Crystal record: Sn2HfRuO6 (P4/mmm)

Sn2HfRuO6 was modelled from Pb2HfTiO6 (P4/mmm; itself made from PbTiO3 by substitution) by replacing Pb by Sn, then replacing Ti by Ru.

How was it computed?
Structure relaxed by PBEsol in the program Quantum ESPRESSO. Also run on that structure: r2SCAN (VASP). Relaxed separately: the machine-learned potential MACE-MPA-0 and RPBE (VASP).

Computing times, on virtual CPUs of a shared server
Method | k-points | One run
PBEsol (Quantum ESPRESSO) | 7×7×4 | 3.7 min on 8 CPUs
RPBE (VASP) | 7×7×4 | not given
r2SCAN (VASP) | 7×7×4 | not given
MACE-MPA-0 | n/a | under 1 s on 1 CPU
One run is the wall time to compute the 10-atom cell from scratch, at fixed geometry with those k-points, plus any analysis of its bands, orbitals and charges, which differs between methods.

A machine-learned potential finds that this structure, once disturbed, distorts and gains at least 94 meV per atom. The density of states is a broadened average over interpolated bands, and can be 20% or more from the value at the Fermi level itself. PBEsol often misses the gap of magnetic compounds like this one. The spins were started parallel, and another order may lie lower.

What does the calculation predict?
Property | Method and value
Formation energy (eV/atom) | PBEsol gives −1.675, MACE-MPA-0 gives −1.788, RPBE gives −1.465
Spin moment per atom (μB) | PBEsol gives 0.11, r2SCAN gives 0.20, RPBE gives 0.17
Volume per atom (Å³) | PBEsol gives 12.81, MACE-MPA-0 gives 13.55, RPBE gives 13.59
Density of states at E_F (states/eV per atom) | PBEsol gives 0.37, r2SCAN gives 0.23, RPBE gives 0.35

It has no band gap in PBEsol, and the states at the Fermi level are mainly Ru d and O p.

What is known of its stability?
At 0 K, MACE-MPA-0 finds it unstable, with imaginary vibration at the zone centre (down to 140i cm⁻¹).

Where are the atoms?
The crystal is tetragonal (P4/mmm). Its primitive cell in extended XYZ format, in Å:
10
Lattice="3.9951 0 0 0 3.9951 0 0 0 8.0257" pbc="T T T"
O 0 1.998 0
O 1.998 0 0
O 1.998 1.998 6.07
O 0 1.998 4.013
O 1.998 0 4.013
O 1.998 1.998 1.955
Ru 1.998 1.998 0
Hf 1.998 1.998 4.013
Sn 0 0 6.085
Sn 0 0 1.941